Relaxed structures: MgZn2O3

One point defect at a time was put into MgZn2O3: Mg vacancy; Zn-on-Mg antisite; Mg-on-Zn antisite (site 2 of 2). The perfect cell has 48 atoms. Its lattice was held, and the atoms relaxed.

MgZn2O3 (Pmn21), relaxed in r2SCAN+D4:
{"group": "Pmn2_1", "cell": {"a": 3.216, "b": 9.62, "c": 4.541}, "sites": [["Mg", "2a", 0, 0.9157, 0.0056], ["O", "2a", 0, 0.081, 0.7509], ["O", "2a", 0, 0.4161, 0.7478], ["O", "2a", 0, 0.7512, 0.7507], ["Zn", "2a", 0, 0.2492, 0.9987], ["Zn", "2a", 0, 0.583, 0.9964]]}

A neutral Mg vacancy in MgZn2O3 (Pmn21), 48-atom cell, spin-polarized, relaxed in r2SCAN:
47
Lattice="-6.4501 0 -4.5542 6.4501 0 -4.5542 0 -9.6462 0" pbc="T T T"
Zn 0.015 -7.246 -9.096
O -0.186 -8.848 -8.12
O 0.009 -5.62 -7.973
O 0.011 -2.426 -7.982
Mg -1.605 -8.83 -6.819
Zn 1.613 -5.666 -6.837
Zn -1.593 -5.617 -6.822
Zn -1.591 -2.402 -6.827
Zn 1.613 -2.405 -6.833
O -1.606 -7.212 -5.685
O 4.831 -7.212 -5.685
O -1.6 -4.017 -5.685
O 1.613 -4.041 -5.698
O 4.825 -4.017 -5.685
O -1.619 -0.801 -5.7
O 1.613 -7.069 -5.559
O 1.613 -1.021 -5.555
Zn -3.225 -4.022 -4.566
Mg -3.245 -0.83 -4.577
Mg -0.023 -0.793 -4.563
Mg 3.249 -0.793 -4.563
Zn -0.002 -7.252 -4.536
Zn 3.227 -7.252 -4.536
Zn -3.24 -7.246 -4.542
Zn 0.008 -4.016 -4.536
Zn 3.218 -4.016 -4.536
O -3.039 -8.848 -3.565
O 0.003 -8.846 -3.397
O 3.222 -8.846 -3.397
O -3.234 -5.62 -3.419
O -0.018 -5.617 -3.394
O 3.243 -5.617 -3.394
O -3.236 -2.426 -3.428
O -0.022 -2.414 -3.409
O 3.247 -2.414 -3.409
Mg -1.62 -8.83 -2.265
Mg 1.613 -8.828 -2.285
Zn -1.632 -5.617 -2.268
Zn 1.613 -5.616 -2.281
Zn -1.634 -2.402 -2.273
Zn 1.613 -2.396 -2.299
O 1.613 -0.796 -1.16
O 1.613 -7.215 -1.148
O 1.613 -4.01 -1.147
O -1.606 -0.801 -1.145
Zn -0.001 -4.022 -0.011
Mg 0.02 -0.83 -0.023

A neutral Mg vacancy in MgZn2O3 (Pmn21), 48-atom cell, spin-polarized, relaxed in PBEsol:
47
Lattice="-6.4548 0 -4.5537 6.4548 0 -4.5537 0 -9.6425 0" pbc="T T T"
Zn 0.012 -7.25 -9.094
O -0.182 -8.845 -8.125
O 0.011 -5.619 -7.971
O 0.013 -2.437 -7.977
Mg -1.598 -8.82 -6.823
Zn 1.614 -5.672 -6.833
Zn -1.592 -5.612 -6.824
Zn -1.59 -2.4 -6.827
Zn 1.614 -2.4 -6.824
O -1.601 -7.195 -5.682
O 4.829 -7.195 -5.682
O -1.601 -4.015 -5.681
O 1.614 -4.045 -5.694
O 4.829 -4.015 -5.681
O -1.62 -0.806 -5.706
O 1.614 -7.067 -5.553
O 1.614 -1.022 -5.553
Zn -3.228 -4.024 -4.565
Mg -3.246 -0.832 -4.577
Mg -0.021 -0.794 -4.566
Mg 3.248 -0.794 -4.566
Zn -3.24 -7.25 -4.54
Zn 0.002 -7.248 -4.536
Zn 3.226 -7.248 -4.536
Zn 0.012 -4.015 -4.54
Zn 3.216 -4.015 -4.54
O -3.045 -8.845 -3.571
O 0.002 -8.835 -3.398
O 3.225 -8.835 -3.398
O -3.239 -5.619 -3.417
O -0.019 -5.61 -3.389
O 3.246 -5.61 -3.389
O -3.24 -2.437 -3.423
O -0.023 -2.423 -3.404
O 3.251 -2.423 -3.404
Mg -1.63 -8.82 -2.269
Mg 1.614 -8.817 -2.283
Zn -1.636 -5.612 -2.27
Zn 1.614 -5.611 -2.282
Zn -1.637 -2.4 -2.273
Zn 1.614 -2.394 -2.302
O -1.608 -0.806 -1.152
O 1.614 -0.801 -1.167
O 1.614 -7.198 -1.142
O 1.614 -4.008 -1.145
Zn 0 -4.024 -0.011
Mg 0.019 -0.832 -0.024

A neutral Zn-on-Mg antisite in MgZn2O3 (Pmn21), 48-atom cell, relaxed in r2SCAN:
48
Lattice="-6.4501 0 -4.5542 6.4501 0 -4.5542 0 -9.6462 0" pbc="T T T"
Zn 0 -4.022 -9.094
O -0.008 -8.86 -7.982
O 0 -5.63 -7.958
O -0.001 -2.402 -7.971
Zn 1.613 -8.849 -6.856
Mg -1.609 -8.831 -6.847
Zn -1.614 -5.622 -6.815
Zn 1.613 -5.632 -6.819
Zn -1.615 -2.402 -6.825
Zn 1.613 -2.416 -6.831
O -1.615 -7.241 -5.693
O 1.613 -7.247 -5.689
O -4.838 -4.012 -5.684
O -1.613 -4.012 -5.684
O 1.613 -4.022 -5.683
O 4.838 -4.012 -5.684
O -1.618 -0.782 -5.694
O 1.613 -0.805 -5.688
Mg -3.233 -0.816 -4.577
Mg -0.005 -0.807 -4.58
Mg 3.23 -0.807 -4.58
Zn -6.443 -7.234 -4.549
Zn -3.232 -7.234 -4.549
Zn -0.005 -7.246 -4.547
Zn 3.23 -7.246 -4.547
Zn -3.225 -4.022 -4.539
Zn 0 -4.022 -4.54
Zn 3.225 -4.022 -4.54
O -3.217 -8.86 -3.428
O -0.004 -8.863 -3.416
O 3.229 -8.863 -3.416
O -3.225 -5.63 -3.404
O 0 -5.632 -3.407
O 3.225 -5.632 -3.407
O -3.224 -2.402 -3.417
O -0.001 -2.399 -3.422
O 3.226 -2.399 -3.422
Mg -1.616 -8.831 -2.293
Mg 1.613 -8.833 -2.303
Zn -1.611 -5.622 -2.261
Zn 1.613 -5.621 -2.265
Zn -1.61 -2.402 -2.271
Zn 1.613 -2.404 -2.276
O -1.61 -7.241 -1.139
O 1.613 -7.243 -1.145
O -1.607 -0.782 -1.14
O 1.613 -0.783 -1.146
Mg 0.008 -0.816 -0.022

A neutral Zn-on-Mg antisite in MgZn2O3 (Pmn21), 48-atom cell, relaxed in PBEsol:
48
Lattice="-6.4548 0 -4.5537 6.4548 0 -4.5537 0 -9.6425 0" pbc="T T T"
Zn 0 -4.023 -9.092
O -0.002 -8.853 -7.984
O -0.001 -5.628 -7.954
O -0.002 -2.409 -7.964
Zn 1.614 -8.845 -6.857
Mg -1.608 -8.82 -6.848
Zn -1.616 -5.617 -6.815
Zn 1.614 -5.63 -6.818
Zn -1.618 -2.402 -6.825
Zn 1.614 -2.421 -6.83
O -1.617 -7.229 -5.686
O 1.614 -7.244 -5.688
O 4.845 -7.229 -5.686
O -4.841 -4.01 -5.68
O -1.615 -4.009 -5.68
O 1.614 -4.023 -5.679
O 4.843 -4.009 -5.68
O -1.621 -0.783 -5.699
O 1.614 -0.807 -5.697
Mg -3.237 -0.821 -4.577
Mg -0.005 -0.811 -4.584
Mg 3.233 -0.811 -4.584
Zn -6.447 -7.228 -4.548
Zn -3.236 -7.228 -4.548
Zn -0.005 -7.241 -4.548
Zn 3.232 -7.241 -4.548
Zn -3.227 -4.023 -4.538
Zn -0.001 -4.023 -4.54
Zn 3.228 -4.023 -4.54
O -3.225 -8.853 -3.43
O -0.006 -8.856 -3.421
O 3.233 -8.856 -3.421
O -3.227 -5.628 -3.4
O 0 -5.63 -3.405
O 3.227 -5.63 -3.405
O -3.226 -2.409 -3.411
O 0 -2.405 -3.418
O 3.227 -2.405 -3.418
Mg -1.62 -8.82 -2.294
Mg 1.614 -8.823 -2.306
Zn -1.612 -5.617 -2.261
Zn 1.614 -5.615 -2.265
Zn -1.61 -2.402 -2.271
Zn 1.614 -2.404 -2.277
O 1.614 -0.785 -1.153
O 1.614 -7.232 -1.14
O -1.606 -0.783 -1.145
Mg 0.01 -0.821 -0.023

A neutral Mg-on-Zn antisite (site 2 of 2) in MgZn2O3 (Pmn21), 48-atom cell, relaxed in r2SCAN:
48
Lattice="-6.4501 0 -4.5542 6.4501 0 -4.5542 0 -9.6462 0" pbc="T T T"
Zn 0 -7.241 -9.1
Zn -0.007 -4.016 -9.096
O 0.001 -8.865 -7.975
O 0.001 -5.629 -7.96
O 0.012 -2.398 -7.971
Mg -1.611 -8.831 -6.857
Mg 1.613 -8.84 -6.851
Zn -1.61 -5.622 -6.813
Zn 1.613 -5.631 -6.81
Zn -1.609 -2.401 -6.836
Mg 1.613 -2.428 -6.828
O 1.613 -7.251 -5.692
O -1.611 -7.244 -5.693
O -4.838 -4.012 -5.681
O -1.608 -4.009 -5.685
O 1.613 -4.018 -5.682
O 4.833 -4.009 -5.685
O -1.606 -0.781 -5.7
O 1.613 -0.806 -5.71
Mg -3.218 -0.815 -4.584
Mg 0.006 -0.806 -4.579
Mg 3.219 -0.806 -4.579
Zn -3.225 -7.241 -4.546
Zn 0 -7.24 -4.545
Zn 3.225 -7.24 -4.545
Zn -3.218 -4.016 -4.541
Zn 0.004 -4.027 -4.535
Zn 3.221 -4.027 -4.535
O -3.226 -8.865 -3.421
O 0.001 -8.861 -3.417
O 3.224 -8.861 -3.417
O -3.226 -5.629 -3.406
O -0.001 -5.633 -3.401
O 3.226 -5.633 -3.401
O -3.237 -2.398 -3.416
O 0.001 -2.399 -3.42
O 3.224 -2.399 -3.42
Mg -1.614 -8.831 -2.303
Mg 1.613 -8.831 -2.298
Zn -1.615 -5.622 -2.259
Zn 1.613 -5.623 -2.256
Zn -1.616 -2.401 -2.282
Zn 1.613 -2.404 -2.271
O -1.614 -7.244 -1.139
O 1.613 -7.244 -1.139
O -1.619 -0.781 -1.146
O 1.613 -0.782 -1.142
Mg -0.007 -0.815 -0.03

A neutral Mg-on-Zn antisite (site 2 of 2) in MgZn2O3 (Pmn21), 48-atom cell, relaxed in PBEsol:
48
Lattice="-6.4548 0 -4.5537 6.4548 0 -4.5537 0 -9.6425 0" pbc="T T T"
Zn 0 -7.236 -9.1
Zn -0.008 -4.018 -9.096
O 0.002 -8.859 -7.981
O 0.002 -5.627 -7.957
O 0.008 -2.405 -7.97
Mg -1.611 -8.82 -6.859
Mg 1.614 -8.833 -6.853
Zn -1.61 -5.617 -6.812
Zn 1.614 -5.63 -6.809
Zn -1.609 -2.401 -6.836
Mg 1.614 -2.437 -6.827
O -4.841 -7.232 -5.687
O -1.612 -7.232 -5.687
O 1.614 -7.243 -5.686
O 4.839 -7.232 -5.687
O -4.841 -4.01 -5.677
O -1.608 -4.007 -5.682
O 1.614 -4.026 -5.672
O 4.835 -4.007 -5.682
O -1.605 -0.782 -5.707
O 1.614 -0.809 -5.714
Mg -3.219 -0.819 -4.589
Mg 0.007 -0.81 -4.58
Mg 3.221 -0.81 -4.58
Zn -3.228 -7.236 -4.546
Zn 0 -7.235 -4.544
Zn 3.227 -7.235 -4.544
Zn -3.219 -4.018 -4.542
Zn 0.004 -4.029 -4.532
Zn 3.224 -4.029 -4.532
O -3.229 -8.859 -3.428
O 0 -8.854 -3.421
O 3.227 -8.854 -3.421
O -3.229 -5.627 -3.403
O -0.002 -5.632 -3.395
O 3.229 -5.632 -3.395
O -3.235 -2.405 -3.416
O 0.001 -2.406 -3.414
O 3.226 -2.406 -3.414
Mg -1.617 -8.82 -2.305
Mg 1.614 -8.821 -2.3
Zn -1.618 -5.617 -2.258
Zn 1.614 -5.617 -2.256
Zn -1.618 -2.401 -2.283
Zn 1.614 -2.404 -2.27
O -1.622 -0.782 -1.153
O 1.614 -0.784 -1.148
Mg -0.009 -0.819 -0.035
